Relaxed structures: CaSn4Se5

In CaSn4Se5, one Sn atom in 12 (site 2 of 2) was replaced by Sb or Bi. All runs used one cell of 30 atoms, in which the atoms and the lattice relaxed.

CaSn4Se5 (Immm), relaxed in BEEF-vdW (VASP):
{"group": "Immm", "cell": {"a": 4.324, "b": 6.118, "c": 21.681}, "sites": [["Ca", "2a", 0, 0, 0], ["Se", "2d", 0, 0.5, 0], ["Se", "4j", 0, 0.5, 0.2007], ["Se", "4j", 0, 0.5, 0.4033], ["Sn", "4i", 0, 0, 0.2003], ["Sn", "4i", 0, 0, 0.4008]]}

CaSn4Se5 (Immm), relaxed in r2SCAN+SOC (our DFT code):
{"group": "Immm", "cell": {"a": 4.252, "b": 6.014, "c": 21.329}, "sites": [["Ca", "2a", 0, 0, 0], ["Se", "2d", 0, 0.5, 0], ["Se", "4j", 0, 0.5, 0.2003], ["Se", "4j", 0, 0.5, 0.4025], ["Sn", "4i", 0, 0, 0.2009], ["Sn", "4i", 0, 0, 0.4008]]}

CaSn4Se5 (Immm), relaxed in HSE06 (our DFT code):
{"group": "Immm", "cell": {"a": 4.255, "b": 6.008, "c": 21.317}, "sites": [["Ca", "2a", 0, 0, 0], ["Se", "2d", 0, 0.5, 0], ["Se", "4j", 0, 0.5, 0.2002], ["Se", "4j", 0, 0.5, 0.4021], ["Sn", "4i", 0, 0, 0.2008], ["Sn", "4i", 0, 0, 0.4008]]}

Sb substituting for Sn (site 2 of 2) in CaSn4Se5 (Immm), 1 in 12, relaxed in r2SCAN (our DFT code):
30
Lattice="4.2842 -5.9985 0 -8.6063 -6.0253 0 2.1421 -2.9992 -10.5419" pbc="T T T"
Ca 2.134 -9.003 -10.529
Se 2.136 -6.003 -10.524
Ca 2.137 -3.002 -10.529
Se -4.304 -9.018 -8.486
Se -0.031 -9.013 -8.486
Se 4.278 -9.002 -8.451
Sn -0.025 -12.015 -8.429
Sn 0.014 -6.024 -8.444
Sn 4.258 -5.982 -8.444
Se 2.136 -6.003 -6.382
Se -2.158 -12.02 -6.32
Sn -2.167 -9.016 -6.304
Sn 2.14 -9.011 -6.295
Se -2.177 -6.011 -6.32
Sn 2.131 -2.995 -6.295
Sn -4.309 -6.016 -4.256
Sn -4.302 -12.022 -4.24
Se -4.294 -9.027 -4.17
Se -0.041 -9.005 -4.17
Sn -0.033 -6.009 -4.24
Se -0.006 -3.004 -4.238
Sb -2.167 -9.016 -2.052
Se -2.138 -6.071 -2.062
Se -6.481 -5.962 -2.062
Se 2.136 -6.003 -2.058
Sn -2.162 -2.988 -2.095
Sn 2.15 -3.019 -2.095
Se -4.281 -9.018 -0.071
Se -0.054 -9.013 -0.071
Ca -4.309 -6.016 -0.01

Sb substituting for Sn (site 2 of 2) in CaSn4Se5 (Immm), 1 in 12, relaxed in PBEsol (our DFT code):
30
Lattice="4.2353 -5.9399 0 -8.49 -5.9536 0 2.1177 -2.97 -10.4358" pbc="T T T"
Ca 2.117 -8.911 -10.427
Se 2.114 -5.942 -10.428
Ca 2.112 -2.973 -10.427
Sn -4.26 -11.881 -8.362
Sn -0.013 -11.889 -8.355
Se -4.248 -8.92 -8.393
Se -0.013 -8.918 -8.393
Se 4.232 -8.912 -8.359
Sn -0.001 -5.958 -8.362
Se -2.129 -11.893 -6.261
Se -2.132 -5.945 -6.261
Se 2.114 -5.942 -6.302
Sn -6.37 -8.918 -6.241
Sn -2.131 -8.919 -6.243
Sn 2.109 -8.92 -6.241
Sn -4.249 -11.898 -4.206
Sn -4.248 -5.949 -4.202
Sn -0.012 -5.94 -4.206
Se -0.003 -2.972 -4.181
Se -4.218 -8.926 -4.124
Se -0.043 -8.912 -4.124
Sb -2.131 -8.919 -2.055
Sn -2.118 -2.963 -2.074
Sn 2.112 -2.982 -2.074
Se -2.115 -6.002 -2.045
Se -6.382 -5.896 -2.045
Se 2.114 -5.942 -2.042
Se -4.221 -8.919 -0.049
Se -0.04 -8.919 -0.049
Ca -4.248 -5.949 -0.005

Sb substituting for Sn (site 2 of 2) in CaSn4Se5 (Immm), 1 in 12, relaxed in BEEF-vdW (VASP):
30
Lattice="4.3529 -6.1022 0 -8.7437 -6.1292 0 2.1764 -3.0511 -10.7368" pbc="T T T"
Ca 2.166 -9.158 -10.721
Se 2.17 -6.107 -10.728
Ca 2.174 -3.055 -10.721
Se -4.374 -9.173 -8.666
Se -0.03 -9.17 -8.666
Sn -0.025 -12.222 -8.588
Se 4.347 -9.158 -8.627
Sn 0.025 -6.132 -8.588
Sn 4.315 -6.082 -8.588
Se 2.17 -6.107 -6.504
Se -2.196 -12.228 -6.429
Sn -2.202 -9.171 -6.422
Sn 2.179 -9.169 -6.423
Se -2.208 -6.115 -6.429
Sn 2.161 -3.045 -6.423
Sn -4.357 -12.226 -4.305
Se -4.352 -9.183 -4.251
Se -0.052 -9.16 -4.251
Sn -4.378 -6.12 -4.325
Sn -0.047 -6.116 -4.305
Se -0.006 -3.056 -4.323
Sb -2.202 -9.171 -2.077
Se -2.171 -6.2 -2.083
Se 2.17 -6.107 -2.07
Se -6.585 -6.04 -2.083
Sn 2.185 -3.086 -2.134
Sn -2.198 -3.025 -2.134
Se -4.33 -9.172 -0.089
Se -0.073 -9.17 -0.089
Ca -4.378 -6.12 -0.008

Sb substituting for Sn (site 2 of 2) in CaSn4Se5 (Immm), 1 in 12, relaxed in r2SCAN+SOC (our DFT code):
30
Lattice="4.2818 -6.007 0 -8.5722 -6.013 0 2.1409 -3.0035 -10.5728" pbc="T T T"
Ca 2.142 -9.01 -10.561
Se 2.139 -6.008 -10.555
Ca 2.137 -3.006 -10.561
Sn -0.006 -12.018 -8.458
Se -4.279 -9.014 -8.512
Se -0.014 -9.015 -8.512
Se 4.28 -9.011 -8.478
Sn 0.021 -6.024 -8.472
Sn 4.258 -5.992 -8.472
Se 2.139 -6.008 -6.394
Se -2.135 -12.02 -6.336
Sn -2.147 -9.014 -6.326
Sn 2.148 -9.016 -6.314
Se -2.158 -6.009 -6.336
Sn 2.131 -3 -6.314
Sn -4.27 -12.018 -4.254
Sn -4.288 -6.011 -4.27
Sn -0.023 -6.011 -4.254
Se -4.268 -9.021 -4.188
Se -0.025 -9.007 -4.188
Se -0.001 -3.004 -4.248
Sb -2.147 -9.014 -2.064
Se -2.125 -6.064 -2.067
Se -6.451 -5.958 -2.067
Se 2.139 -6.008 -2.06
Sn -2.15 -2.986 -2.102
Sn 2.147 -3.023 -2.102
Se -4.257 -9.013 -0.06
Se -0.037 -9.016 -0.06
Ca -4.288 -6.011 -0.01

Sb substituting for Sn (site 2 of 2) in CaSn4Se5 (Immm), 1 in 12, relaxed in HSE06 (our DFT code):
30
Lattice="4.2862 -5.9967 0 -8.5721 -5.9962 0 2.1431 -2.9983 -10.5727" pbc="T T T"
Ca 2.147 -8.99 -10.558
Se 2.143 -5.997 -10.55
Ca 2.14 -3.003 -10.558
Sn 0 -11.993 -8.456
Se -4.277 -8.993 -8.501
Se -0.008 -8.996 -8.501
Se 4.286 -8.995 -8.471
Sn 0.032 -6.009 -8.464
Sn 4.255 -5.985 -8.464
Se 2.143 -5.997 -6.404
Se -2.132 -11.992 -6.333
Sn -2.143 -8.995 -6.326
Sn 2.151 -9.001 -6.319
Se -2.154 -5.997 -6.333
Sn 2.135 -2.993 -6.319
Sn -4.258 -11.987 -4.256
Sn -4.286 -5.996 -4.269
Sn -0.028 -6.002 -4.256
Se -4.26 -9.001 -4.18
Se -0.025 -8.988 -4.18
Se 0 -2.998 -4.246
Sb -2.143 -8.995 -2.053
Se -2.123 -6.08 -2.068
Se 2.143 -5.997 -2.063
Se -6.449 -5.913 -2.068
Sn -2.149 -2.973 -2.115
Sn 2.149 -3.023 -2.115
Se -4.226 -8.993 -0.079
Se -0.059 -8.996 -0.079
Ca -4.286 -5.996 -0.004

Bi substituting for Sn (site 2 of 2) in CaSn4Se5 (Immm), 1 in 12, relaxed in r2SCAN (our DFT code):
30
Lattice="4.2929 -6.0083 0 -8.6293 -6.0395 0 2.1464 -3.0041 -10.5602" pbc="T T T"
Ca 2.135 -9.02 -10.547
Se 2.139 -6.013 -10.534
Ca 2.143 -3.007 -10.547
Se -4.318 -9.035 -8.499
Se -0.033 -9.031 -8.499
Se 4.286 -9.018 -8.466
Sn 0.019 -6.042 -8.454
Sn 4.259 -5.985 -8.454
Sn -0.029 -12.037 -8.45
Se 2.139 -6.013 -6.366
Se -2.167 -12.042 -6.327
Sn -2.175 -9.033 -6.333
Sn 2.16 -9.029 -6.323
Se -2.184 -6.024 -6.327
Sn 2.119 -2.998 -6.323
Sn -4.32 -12.055 -4.26
Sn -4.322 -6.029 -4.281
Sn -0.031 -6.011 -4.26
Se -4.326 -9.046 -4.196
Se -0.025 -9.02 -4.196
Se -0.007 -3.009 -4.248
Bi -2.175 -9.033 -2.085
Se -6.497 -6.014 -2.058
Se -2.147 -6.044 -2.058
Se 2.139 -6.013 -2.052
Sn -2.161 -2.978 -2.097
Sn 2.146 -3.041 -2.097
Se -4.335 -9.039 -0.03
Se -0.016 -9.028 -0.03
Ca -4.322 -6.029 -0.008

Bi substituting for Sn (site 2 of 2) in CaSn4Se5 (Immm), 1 in 12, relaxed in PBEsol (our DFT code):
30
Lattice="4.2484 -5.9635 0 -8.4781 -5.9503 0 2.1242 -2.9818 -10.4736" pbc="T T T"
Ca 2.133 -8.936 -10.467
Se 2.127 -5.961 -10.461
Ca 2.122 -2.986 -10.467
Sn 0.012 -11.918 -8.38
Se -4.231 -8.932 -8.425
Se 0.008 -8.941 -8.425
Se 4.251 -8.943 -8.401
Sn 0.025 -5.977 -8.38
Sn 4.229 -5.946 -8.38
Se -2.106 -11.916 -6.279
Sn 2.147 -8.95 -6.282
Sn -2.112 -8.936 -6.278
Se -2.117 -5.957 -6.279
Se 2.127 -5.961 -6.302
Sn 2.108 -2.972 -6.282
Se -4.227 -8.939 -4.172
Se 0.004 -8.934 -4.172
Sn -4.236 -5.955 -4.228
Sn 4.253 -5.973 -4.221
Sn 0.002 -5.949 -4.221
Se 0.003 -2.98 -4.201
Bi -2.112 -8.936 -2.075
Sn 2.112 -3.01 -2.081
Sn -2.106 -2.949 -2.081
Se -2.107 -5.962 -2.048
Se 2.127 -5.961 -2.044
Se -6.365 -5.947 -2.048
Se -4.238 -8.934 -0.012
Se 0.015 -8.939 -0.012
Ca -4.236 -5.955 0

Bi substituting for Sn (site 2 of 2) in CaSn4Se5 (Immm), 1 in 12, relaxed in BEEF-vdW (VASP):
30
Lattice="4.3619 -6.1136 0 -8.7573 -6.1377 0 2.1809 -3.0568 -10.7591" pbc="T T T"
Ca 2.171 -9.175 -10.746
Se 2.175 -6.118 -10.736
Ca 2.18 -3.06 -10.746
Se -4.38 -9.186 -8.679
Se -0.027 -9.187 -8.679
Sn -0.022 -12.243 -8.613
Se 4.356 -9.174 -8.642
Sn 0.031 -6.148 -8.61
Sn 4.32 -6.087 -8.61
Sn -2.203 -9.186 -6.46
Sn 2.202 -9.186 -6.455
Se 2.175 -6.118 -6.481
Sn 2.149 -3.049 -6.455
Se -2.196 -12.247 -6.435
Se -2.21 -6.126 -6.435
Sn -4.384 -6.13 -4.352
Sn -4.371 -12.259 -4.331
Se -4.376 -9.199 -4.274
Se -0.031 -9.174 -4.274
Sn -0.036 -6.114 -4.331
Se -0.006 -3.061 -4.335
Bi -2.203 -9.186 -2.122
Se -2.177 -6.162 -2.078
Se -6.591 -6.097 -2.078
Se 2.175 -6.118 -2.066
Sn 2.185 -3.104 -2.139
Sn -2.196 -3.018 -2.139
Se -4.383 -9.19 -0.038
Se -0.024 -9.183 -0.038
Ca -4.384 -6.13 -0.006

Bi substituting for Sn (site 2 of 2) in CaSn4Se5 (Immm), 1 in 12, relaxed in r2SCAN+SOC (our DFT code):
30
Lattice="4.2577 -6.0205 0 -8.5176 -6.0224 0 2.1289 -3.0102 -10.6861" pbc="T T T"
Ca -2.13 -9.032 -10.68
Se -2.178 -12.046 -10.637
Se -2.083 -6.018 -10.637
Se -4.263 -9.031 -8.6
Se 0.002 -9.033 -8.6
Se 4.257 -9.031 -8.613
Sn -0.006 -6.014 -8.573
Sn 4.263 -6.027 -8.573
Sn -0.001 -12.042 -8.545
Se -2.127 -12.044 -6.408
Sn -6.387 -9.033 -6.391
Sn -2.13 -9.032 -6.411
Sn 2.126 -9.031 -6.391
Se -2.134 -6.02 -6.408
Se 2.129 -6.021 -6.376
Se -4.286 -9.033 -4.313
Se 0.026 -9.031 -4.313
Sn -4.259 -6.022 -4.314
Sn 0.023 -6.016 -4.308
Sn 4.235 -6.026 -4.308
Se 0 -3.011 -4.279
Bi -2.13 -9.032 -2.12
Se -6.384 -6.078 -2.08
Se -2.134 -5.965 -2.08
Se 2.129 -6.021 -2.093
Sn -2.11 -3.01 -2.115
Sn 2.11 -3.012 -2.115
Ca 0.001 -6.018 -0.002
Se 0 -3.011 -0.004
Ca -0.001 -0.003 -0.002

Bi substituting for Sn (site 2 of 2) in CaSn4Se5 (Immm), 1 in 12, relaxed in HSE06 (our DFT code):
30
Lattice="4.3033 -6.0101 0 -8.5962 -6.0027 0 2.1516 -3.0051 -10.5782" pbc="T T T"
Ca 2.157 -9.009 -10.566
Ca 2.149 -3.009 -10.566
Se 2.153 -6.009 -10.549
Sn 0.007 -12.015 -8.467
Se -4.287 -9.006 -8.504
Se -0.002 -9.014 -8.504
Se 4.305 -9.014 -8.473
Sn 0.039 -6.028 -8.467
Sn 4.268 -5.99 -8.467
Se 2.153 -6.009 -6.377
Se -2.133 -12.013 -6.335
Sn -2.145 -9.01 -6.346
Sn 2.182 -9.02 -6.338
Se -2.157 -6.007 -6.335
Sn 2.125 -2.998 -6.338
Sn -4.273 -12.019 -4.27
Sn -4.296 -6.005 -4.288
Sn -0.017 -6.002 -4.27
Se 0.002 -3.004 -4.252
Se -4.285 -9.016 -4.198
Se -0.005 -9.005 -4.198
Bi -2.145 -9.01 -2.091
Se -6.464 -5.971 -2.066
Se -2.129 -6.039 -2.066
Se 2.153 -6.009 -2.058
Sn -2.148 -2.965 -2.108
Sn 2.151 -3.042 -2.108
Se -4.284 -9.01 -0.032
Se -0.005 -9.011 -0.032
Ca -4.296 -6.005 -0.003
